Relaxed structures: Cd3Zn4S3Te4

In Cd3Zn4S3Te4, one S atom in 9 (site 2 of 3) was replaced by P, Se or Bi. All runs used one cell of 42 atoms, in which the atoms and the lattice relaxed.

P substituting for S (site 2 of 3) in Cd3Zn4S3Te4 (R3m), 1 in 9, relaxed in r2SCAN:
42
Lattice="-6.3105 3.6434 -0.0002 6.3105 3.6433 0.0003 -2.1045 -1.215 -24.6835" pbc="T T T"
S -0.001 -0.001 -24.099
S -2.105 3.643 -24.099
S 2.102 3.643 -24.094
Zn -2.104 1.214 -23.507
Zn 2.102 1.213 -23.505
Zn -0.002 4.857 -23.505
Te -2.104 1.214 -20.854
Te 2.103 1.214 -20.851
Te -0.001 4.858 -20.851
Zn -4.207 2.428 -19.914
Zn -0.001 2.428 -19.914
Zn 4.206 2.429 -19.914
Te -4.199 2.423 -17.282
Te -0.01 2.423 -17.282
Te 4.206 2.439 -17.282
Cd -6.298 3.635 -15.956
Cd 2.089 3.635 -15.955
Cd -2.105 3.658 -15.955
Te -0.011 0.006 -13.195
Te -2.104 3.631 -13.195
Te 2.114 3.649 -13.194
Cd -2.104 1.214 -11.754
Cd 2.103 1.214 -11.814
Cd 0 4.858 -11.814
P -2.104 1.214 -9.32
S 2.103 1.214 -9.338
S 0 4.858 -9.338
Cd -4.156 2.399 -8.555
Cd -0.052 2.399 -8.555
Cd 4.207 2.488 -8.555
Te -4.222 2.437 -5.671
Te 0.014 2.437 -5.671
Te -2.104 6.055 -5.671
Zn -0.012 0.007 -4.691
Zn -2.104 3.629 -4.691
Zn 2.116 3.65 -4.691
S -0.004 0.002 -2.352
S -2.103 3.639 -2.352
S 2.107 3.645 -2.352
Zn -2.104 1.214 -1.754
Zn 2.104 1.214 -1.76
Zn 0 4.858 -1.76

P substituting for S (site 2 of 3) in Cd3Zn4S3Te4 (R3m), 1 in 9, relaxed in PBEsol (doubtful: it relaxed to a cell whose proportions differ from the given one's by over 8%):
42
Lattice="-6.2532 3.6103 -0.0002 6.2532 3.6103 0.0004 -2.0856 -1.2041 -24.4874" pbc="T T T"
S -0.001 -0.001 -23.906
S -2.086 3.61 -23.906
S 2.082 3.609 -23.9
Zn -2.086 1.203 -23.324
Zn 2.083 1.202 -23.323
Zn -0.002 4.813 -23.323
Te -2.085 1.203 -20.688
Te 2.084 1.203 -20.685
Te -0.001 4.814 -20.685
Zn -4.169 2.406 -19.747
Zn -0.001 2.406 -19.747
Zn 4.168 2.407 -19.747
Te -4.158 2.4 -17.137
Te -0.011 2.4 -17.137
Te 4.168 2.419 -17.137
Cd -6.238 3.601 -15.819
Cd -2.085 3.628 -15.819
Cd 2.068 3.601 -15.818
Te -0.014 0.008 -13.084
Te -2.085 3.594 -13.084
Te 2.099 3.619 -13.084
Cd -2.084 1.204 -11.652
Cd 2.084 1.203 -11.72
Cd 0 4.814 -11.72
S 2.084 1.203 -9.263
S 0 4.814 -9.263
P -2.085 1.203 -9.235
Cd -4.125 2.381 -8.491
Cd -0.044 2.381 -8.491
Cd 4.169 2.457 -8.491
Te -4.185 2.416 -5.642
Te 0.015 2.416 -5.642
Te -2.085 5.999 -5.642
Zn -0.014 0.007 -4.66
Zn -2.085 3.594 -4.66
Zn 2.097 3.618 -4.66
S -0.004 0.002 -2.335
S -2.085 3.606 -2.335
S 2.087 3.612 -2.335
Zn 2.084 1.203 -1.754
Zn -0.001 4.814 -1.754
Zn -2.085 1.203 -1.747

Se substituting for S (site 2 of 3) in Cd3Zn4S3Te4 (R3m), 1 in 9, relaxed in r2SCAN:
42
Lattice="-6.366 3.6755 0 6.366 3.6754 0.0001 -2.1223 -1.2253 -24.5478" pbc="T T T"
S 0 0 -23.957
S -2.122 3.676 -23.957
S 2.122 3.675 -23.955
Zn -2.122 1.225 -23.354
Zn 2.122 1.225 -23.352
Zn 0 4.9 -23.352
Te -2.122 1.225 -20.72
Te 2.122 1.225 -20.717
Te 0 4.901 -20.717
Zn -4.243 2.45 -19.794
Zn -0.001 2.45 -19.794
Zn 4.244 2.451 -19.794
Te -4.238 2.447 -17.172
Te -0.006 2.447 -17.172
Te 4.244 2.458 -17.172
Cd -6.357 3.671 -15.908
Cd -2.122 3.685 -15.908
Cd 2.114 3.671 -15.908
Te -6.342 3.661 -13.122
Te -2.122 3.703 -13.122
Te 2.097 3.661 -13.121
Cd -2.122 1.225 -11.931
Cd 2.122 1.225 -11.819
Cd 0 4.9 -11.819
Se -2.122 1.225 -9.311
S 2.122 1.225 -9.299
S 0 4.9 -9.299
Cd -4.304 2.485 -8.434
Cd 0.059 2.485 -8.434
Cd -2.122 6.057 -8.434
Te -4.248 2.452 -5.616
Te 0.003 2.452 -5.616
Te -2.122 6.121 -5.615
Zn 0 0 -4.667
Zn -2.122 3.675 -4.667
Zn 2.122 3.675 -4.667
S -0.002 0.001 -2.341
S -2.122 3.673 -2.341
S 2.124 3.676 -2.341
Zn -2.122 1.225 -1.732
Zn 2.122 1.225 -1.734
Zn 0 4.901 -1.734

Se substituting for S (site 2 of 3) in Cd3Zn4S3Te4 (R3m), 1 in 9, relaxed in PBEsol (doubtful: it relaxed to a cell whose proportions differ from the given one's by over 8%):
42
Lattice="-6.3057 3.6407 -0.0001 6.3056 3.6405 0.0001 -2.1023 -1.2138 -24.3825" pbc="T T T"
S 0 0 -23.793
S -2.102 3.641 -23.793
S 2.101 3.64 -23.791
Zn -2.102 1.213 -23.213
Zn 2.101 1.213 -23.211
Zn 0 4.854 -23.211
Te -2.101 1.214 -20.584
Te 2.102 1.214 -20.58
Te 0 4.855 -20.58
Zn -4.202 2.427 -19.661
Zn 0 2.427 -19.661
Zn 4.204 2.429 -19.661
Te -4.195 2.423 -17.052
Te -0.007 2.423 -17.052
Te 4.205 2.436 -17.052
Cd -6.295 3.635 -15.789
Cd 2.093 3.635 -15.789
Cd -2.101 3.653 -15.789
Te -6.28 3.624 -13.032
Te 2.073 3.624 -13.032
Te -2.103 3.671 -13.032
Cd -2.103 1.213 -11.844
Cd 2.101 1.213 -11.724
Cd -0.001 4.853 -11.724
Se -2.103 1.213 -9.25
S 2.101 1.213 -9.235
S -0.001 4.854 -9.235
Cd -4.264 2.461 -8.376
Cd 0.059 2.461 -8.376
Cd -2.103 5.998 -8.376
Te -4.208 2.429 -5.585
Te 0.003 2.429 -5.585
Te -2.103 6.063 -5.585
Zn -0.001 0 -4.635
Zn -2.102 3.64 -4.635
Zn 2.101 3.64 -4.635
S -0.002 0.001 -2.323
S -2.102 3.638 -2.323
S 2.104 3.642 -2.323
Zn -2.102 1.213 -1.728
Zn 2.102 1.213 -1.73
Zn 0 4.854 -1.73

Bi substituting for S (site 2 of 3) in Cd3Zn4S3Te4 (R3m), 1 in 9, spin-polarized, relaxed in r2SCAN:
42
Lattice="-6.3632 3.6786 -0.0006 6.3591 3.6714 0.0012 -2.1233 -1.2259 -24.8023" pbc="T T T"
S -6.366 3.676 -24.193
S -2.126 3.675 -24.192
S 2.113 3.671 -24.182
Zn -2.125 1.224 -23.604
Zn 2.115 1.221 -23.595
Zn -0.007 4.897 -23.595
Te -2.124 1.225 -20.963
Te 2.117 1.222 -20.949
Te -0.006 4.899 -20.949
Zn -4.241 2.449 -20.034
Zn -0.006 2.447 -20.033
Zn 4.237 2.451 -20.033
Te -4.221 2.437 -17.406
Te -0.029 2.434 -17.405
Te 4.237 2.474 -17.405
Cd -6.331 3.658 -16.12
Cd -2.124 3.714 -16.119
Cd 2.084 3.654 -16.12
Te -6.298 3.638 -13.345
Te 2.048 3.633 -13.346
Te -2.125 3.754 -13.345
Cd -2.123 1.225 -12.219
Cd 2.118 1.224 -11.922
Cd -0.004 4.899 -11.922
Bi -2.124 1.224 -9.462
S 2.117 1.23 -9.412
S 0.001 4.895 -9.412
Cd -4.389 2.546 -8.437
Cd 0.149 2.537 -8.425
Cd -2.116 5.953 -8.436
Te -4.266 2.463 -5.602
Te 0.015 2.46 -5.596
Te -2.127 6.101 -5.601
Zn -0.013 0.003 -4.649
Zn -2.126 3.663 -4.649
Zn 2.129 3.68 -4.65
S -0.009 0.004 -2.315
S -2.123 3.666 -2.315
S 2.125 3.678 -2.316
Zn -2.124 1.225 -1.714
Zn -4.244 4.901 -1.724
Zn -0.004 4.9 -1.723

Bi substituting for S (site 2 of 3) in Cd3Zn4S3Te4 (R3m), 1 in 9, spin-polarized, relaxed in PBEsol (doubtful: it relaxed to a cell whose proportions differ from the given one's by over 8%):
42
Lattice="-6.3024 3.639 -0.0002 6.3022 3.6386 0.0004 -2.1019 -1.2136 -24.6125" pbc="T T T"
S -6.303 3.637 -24.005
S -2.102 3.639 -24.005
S 2.098 3.637 -23.994
Zn -2.102 1.212 -23.433
Zn -4.203 4.85 -23.423
Zn -0.002 4.851 -23.423
Te -2.101 1.213 -20.806
Te -4.202 4.851 -20.79
Te -0.002 4.852 -20.789
Zn -4.198 2.423 -19.875
Zn -0.005 2.423 -19.875
Zn 4.2 2.43 -19.875
Te -4.171 2.407 -17.267
Te -0.032 2.408 -17.267
Te 4.2 2.462 -17.266
Cd -6.261 3.614 -15.984
Cd 2.058 3.614 -15.982
Cd -2.102 3.687 -15.984
Te -6.227 3.595 -13.239
Te 2.026 3.595 -13.237
Te -2.101 3.726 -13.238
Cd -2.1 1.214 -12.13
Cd 2.101 1.213 -11.809
Cd 0 4.852 -11.809
Bi -2.101 1.213 -9.391
S 2.1 1.213 -9.331
S 0 4.851 -9.331
Cd -4.345 2.509 -8.381
Cd 0.143 2.508 -8.381
Cd -2.101 5.899 -8.381
Te -4.225 2.438 -5.572
Te 0.021 2.438 -5.573
Te -2.102 6.039 -5.572
Zn -0.015 0.008 -4.619
Zn -2.101 3.622 -4.619
Zn 2.114 3.646 -4.619
S -0.009 0.005 -2.297
S -2.101 3.629 -2.297
S 2.108 3.643 -2.297
Zn -2.102 1.212 -1.708
Zn 2.101 1.212 -1.721
Zn -0.001 4.852 -1.721
